Relaxed structures: TaNbS2Se2

In a sheet of TaNbS2Se2, every S atom was replaced by O or Te. Each began in the structure of TaNbS2Se2, and the atoms and the in-plane lattice relaxed within its symmetry.

A sheet of TaNbS2Se2, relaxed in PBE (VASP):
6
Lattice="5.9265 0 0 0 3.4069 0 0 0 16.3156" pbc="T T F"
Se 0.947 1.703 6.49
S 3.899 0 6.585
Ta 5.788 0 8.155
Nb 3.002 1.703 8.155
S 3.899 0 9.725
Se 0.947 1.703 9.819

A sheet of TaNbO2Se2, relaxed in PBE (VASP):
6
Lattice="5.5761 0 0 0 3.2346 0 0 0 16.0546" pbc="T T F"
Se 0.938 1.617 6.331
O 3.611 0 6.854
Ta 5.344 0 8.027
Nb 2.947 1.617 8.027
O 3.611 0 9.2
Se 0.938 1.617 9.723

A sheet of TaNbTe2Se2, relaxed in PBE (VASP):
6
Lattice="6.2442 0 0 0 3.5718 0 0 0 16.5885" pbc="T T F"
Te 4.135 0 6.47
Se 0.966 1.786 6.606
Ta 0.074 0 8.294
Nb 2.952 1.786 8.294
Se 0.966 1.786 9.982
Te 4.135 0 10.118
